Monoclinic NbSn2PtS8 from first principles

The starting structure is that of SnS2 (P-3m1), with 1/4 of the Sn replaced by Nb and 1/4 of the Sn replaced by Pt in one ordered arrangement.

Method
Our DFT code relaxed the cell in r2SCAN+D3(BJ), with our DFT code's soft PAW datasets, plane waves to 500 eV, Gaussian smearing of 0.1 eV. That geometry also served for the hybrid HSE06+D3(BJ) (our DFT code). A copy was also relaxed with rVV10 (our DFT code).

Computing times, on virtual CPUs of a shared AMD EPYC server
Method | k-points | One run
r2SCAN+D3(BJ) (our DFT code) | 6×4×5 | 90 s on 1 CPU
r2SCAN+D3(BJ) (VASP) | 6×4×5 | not given
rVV10 (our DFT code) | 6×4×5 | 61 s on 1 CPU
r2SCAN+D3(BJ)+SOC (our DFT code) | 6×4×5 | 2 min on 2 CPUs
HSE06+D3(BJ) (our DFT code) | 6×4×5 | 94 s on 6 CPUs
One run is the wall time to compute the 12-atom cell from scratch, at fixed geometry with those k-points, plus any analysis of its bands, orbitals and charges, which differs between methods.

The formation energy's elemental references include the S8 molecule. HSE06+D3(BJ) tends to make a metal's bands too wide and its moments too large, so a GGA is often nearer to measurement. The density of states is a broadened average over interpolated bands, and can be 20% or more from the value at the Fermi level itself.

Structure
The crystal is monoclinic (P2/m). Its primitive cell in POSCAR format:
NbSn2PtS8
1.0
5.7519 0 -0.0118
0 7.1599 0
-0.0136 0 6.316
S Nb Sn Pt
8 1 2 1
Direct
0.7594 0 0.6912
0.2381 0.2432 0.8471
0.7503 0.5 0.6754
0.2381 0.7568 0.8471
0.7619 0.2432 0.1529
0.2497 0.5 0.3246
0.7619 0.7568 0.1529
0.2406 0 0.3088
0 0.5 0
0 0.2475 0.5
0 0.7525 0.5
0 0 0

Stability
At 0 K, rVV10 finds it unstable, with imaginary vibration at the zone centre (down to 70i cm⁻¹).

Properties
Property | Method and value
Formation energy (eV/atom) | r2SCAN+D3(BJ) gives −0.667, rVV10 gives −0.592
Volume per atom (Å³) | r2SCAN+D3(BJ) gives 21.68, rVV10 gives 22.25
Bulk modulus (GPa) | rVV10 gives 39
Density of states within 0.4 eV of E_F (states/eV per atom) | r2SCAN+D3(BJ) gives 0.27, HSE06+D3(BJ) gives 0.22, rVV10 gives 0.31
Shear modulus (GPa) | rVV10 gives 20
Highest phonon at Γ (cm⁻¹) | rVV10 gives 318

It has no band gap in r2SCAN+D3(BJ). It has none in HSE06+D3(BJ) either. VdW-DF2 in the program VASP disagrees on the volume per atom, giving 24.18 Å³.